Relaxed structures: Si3GeN4SeO

In Si3GeN4SeO, every N atom was replaced by P or As. Each began in the structure of Si3GeN4SeO, and the atoms and the lattice relaxed within its symmetry.

Si3GeN4SeO (P1), relaxed in PBEsol (our DFT code):
10
Lattice="0.0741 -0.0558 4.8935 2.7499 -4.7999 0 5.5583 0.0001 -0.0001" pbc="T T T"
N 4.817 -4.681 0.602
N 4.392 -1.606 0.592
Se 7.273 -3.111 0.895
Ge 3.945 -3.248 1.382
Si 3.587 -0.292 1.36
N 3.378 -0.718 3.03
N 4.531 -3.236 3.133
O 0.567 -0.886 3.396
Si 4.692 -1.622 3.775
Si 1.942 -0.049 3.784

Si3GeN4SeO (P1), relaxed in PBE (CP2K):
10
Lattice="0.0791 -0.0589 4.9365 2.771 -4.8303 0.0052 5.6093 0.0048 0.005" pbc="T T T"
N 4.871 -4.71 0.606
N 4.423 -1.609 0.593
Se 7.33 -3.122 0.927
Ge 3.963 -3.274 1.401
Si 3.626 -0.288 1.372
N 3.414 -0.724 3.05
N 4.574 -3.258 3.17
O 0.578 -0.893 3.437
Si 4.738 -1.631 3.812
Si 1.969 -0.052 3.82

Si3GeP4SeO (P1), relaxed in PBE (CP2K):
10
Lattice="0.0639 -0.0751 6.0073 3.2253 -5.6336 -0.0047 6.2341 -0.163 -0.0247" pbc="T T T"
Se 8.33 -3.967 0.805
P 5.475 -1.96 0.857
P 2.018 -0.324 0.866
Ge 4.375 -3.894 1.597
Si 4.157 -0.275 1.561
P 4.135 -0.263 3.836
P 4.372 -3.842 3.956
O 0.795 -1.332 4.164
Si 5.47 -1.962 4.576
Si 2.005 -0.234 4.591

Si3GeAs4SeO (P1), relaxed in PBE (CP2K):
10
Lattice="0.0307 -0.1372 6.3333 3.5012 -6.1909 0.0265 6.4709 -0.3512 -0.0698" pbc="T T T"
As 5.871 -2.162 0.934
As 2.12 -0.306 0.893
Se 8.857 -4.586 0.975
Si 4.411 -0.37 1.61
Ge 4.742 -4.27 1.701
As 3.805 -1.366 3.684
As 4.673 -4.268 4.202
O 0.722 -1.204 4.444
Si 5.557 -6.403 4.856
Si 5.738 -2.199 4.867
